Relaxed structures: VIrGa

In VIrGa, every Ir atom was replaced by Pd, Pt or Au. Each began in the structure of VIrGa, and the atoms and the lattice relaxed within its symmetry.

VIrGa (P-62m), relaxed in BEEF-vdW (VASP):
{"group": "P-62m", "cell": {"a": 7.275, "c": 2.817}, "sites": [["Ga", "3g", 0, 0.7012, 0.5], ["Ir", "1a", 0, 0, 0], ["Ir", "2d", "1/3", "2/3", 0.5], ["V", "3f", 0, 0.365, 0]]}

VIrGa (P-62m), relaxed in HSE06 (our DFT code):
{"group": "P-62m", "cell": {"a": 7.198, "c": 2.778}, "sites": [["Ga", "3g", 0, 0.7011, 0.5], ["Ir", "1a", 0, 0, 0], ["Ir", "2d", "1/3", "2/3", 0.5], ["V", "3f", 0, 0.365, 0]]}

VPdGa (P-62m), spin-polarized, relaxed in PBEsol (our DFT code):
{"group": "P-62m", "cell": {"a": 7.325, "c": 2.703}, "sites": [["Ga", "3g", 0, 0.6969, 0.5], ["Pd", "1a", 0, 0, 0], ["Pd", "2d", "1/3", "2/3", 0.5], ["V", "3f", 0, 0.362, 0]]}

VPdGa (P-62m), spin-polarized, relaxed in BEEF-vdW (VASP) (doubtful):
{"group": "P-62m", "cell": {"a": 7.461, "c": 2.755}, "sites": [["Ga", "3g", 0, 0.6951, 0.5], ["Pd", "1a", 0, 0, 0], ["Pd", "2d", "1/3", "2/3", 0.5], ["V", "3f", 0, 0.3606, 0]]}

VPdGa (P-62m), spin-polarized, relaxed in HSE06 (our DFT code):
{"group": "P-62m", "cell": {"a": 7.392, "c": 2.898}, "sites": [["Ga", "3g", 0, 0.7042, 0.5], ["Pd", "1a", 0, 0, 0], ["Pd", "2d", "1/3", "2/3", 0.5], ["V", "3f", 0, 0.3743, 0]]}

VPtGa (P-62m), spin-polarized, relaxed in r2SCAN (VASP) (doubtful):
{"group": "P-62m", "cell": {"a": 7.336, "c": 2.879}, "sites": [["Ga", "3g", 0, 0.7061, 0.5], ["Pt", "1a", 0, 0, 0], ["Pt", "2d", "1/3", "2/3", 0.5], ["V", "3f", 0, 0.3772, 0]]}

VPtGa (P-62m), spin-polarized, relaxed in PBEsol (our DFT code):
{"group": "P-62m", "cell": {"a": 7.327, "c": 2.738}, "sites": [["Ga", "3g", 0, 0.6997, 0.5], ["Pt", "1a", 0, 0, 0], ["Pt", "2d", "1/3", "2/3", 0.5], ["V", "3f", 0, 0.3656, 0]]}

VPtGa (P-62m), spin-polarized, relaxed in BEEF-vdW (VASP) (doubtful):
{"group": "P-62m", "cell": {"a": 7.439, "c": 2.787}, "sites": [["Ga", "3g", 0, 0.6987, 0.5], ["Pt", "1a", 0, 0, 0], ["Pt", "2d", "1/3", "2/3", 0.5], ["V", "3f", 0, 0.3646, 0]]}

VPtGa (P-62m), spin-polarized, relaxed in HSE06 (our DFT code):
{"group": "P-62m", "cell": {"a": 7.365, "c": 2.904}, "sites": [["Ga", "3g", 0, 0.7069, 0.5], ["Pt", "1a", 0, 0, 0], ["Pt", "2d", "1/3", "2/3", 0.5], ["V", "3f", 0, 0.381, 0]]}

VAuGa (P-62m), spin-polarized, not the ground state, unstable to distortion according to a learned potential, relaxed in PBEsol (our DFT code):
{"group": "P-62m", "cell": {"a": 7.415, "c": 2.902}, "sites": [["Au", "1a", 0, 0, 0], ["Au", "2d", "1/3", "2/3", 0.5], ["Ga", "3g", 0, 0.6986, 0.5], ["V", "3f", 0, 0.3655, 0]]}

VAuGa (P-62m), spin-polarized, not the ground state, unstable to distortion according to a learned potential, relaxed in BEEF-vdW (VASP):
{"group": "P-62m", "cell": {"a": 7.498, "c": 3.114}, "sites": [["Au", "1a", 0, 0, 0], ["Au", "2d", "1/3", "2/3", 0.5], ["Ga", "3g", 0, 0.7016, 0.5], ["V", "3f", 0, 0.3686, 0]]}

VAuGa (P-62m), spin-polarized, not the ground state, unstable to distortion according to a learned potential, relaxed in HSE06 (our DFT code):
{"group": "P-62m", "cell": {"a": 7.474, "c": 3.122}, "sites": [["Au", "1a", 0, 0, 0], ["Au", "2d", "1/3", "2/3", 0.5], ["Ga", "3g", 0, 0.7061, 0.5], ["V", "3f", 0, 0.3685, 0]]}

VAuGa (P-62m), held on the lattice of VIrGa, spin-polarized, relaxed in r2SCAN (our DFT code):
{"group": "P-62m", "cell": {"a": 7.204, "c": 2.796}, "sites": [["Au", "1a", 0, 0, 0], ["Au", "2d", "1/3", "2/3", 0.5], ["Ga", "3g", 0, 0.6968, 0.5], ["V", "3f", 0, 0.3659, 0]]}

VAuGa (P-62m), held on the lattice of VIrGa, spin-polarized, relaxed in PBEsol (our DFT code):
{"group": "P-62m", "cell": {"a": 7.175, "c": 2.781}, "sites": [["Au", "1a", 0, 0, 0], ["Au", "2d", "1/3", "2/3", 0.5], ["Ga", "3g", 0, 0.6983, 0.5], ["V", "3f", 0, 0.3645, 0]]}

VAuGa (P-62m), held on the lattice of VIrGa, spin-polarized, relaxed in BEEF-vdW (VASP) (doubtful):
{"group": "P-62m", "cell": {"a": 7.275, "c": 2.817}, "sites": [["Au", "1a", 0, 0, 0], ["Au", "2d", "1/3", "2/3", 0.5], ["Ga", "3g", 0, 0.6968, 0.5], ["V", "3f", 0, 0.3638, 0]]}

VAuGa (P-62m), held on the lattice of VIrGa, spin-polarized, relaxed in HSE06 (our DFT code):
{"group": "P-62m", "cell": {"a": 7.197, "c": 2.778}, "sites": [["Au", "1a", 0, 0, 0], ["Au", "2d", "1/3", "2/3", 0.5], ["Ga", "3g", 0, 0.6966, 0.5], ["V", "3f", 0, 0.3656, 0]]}
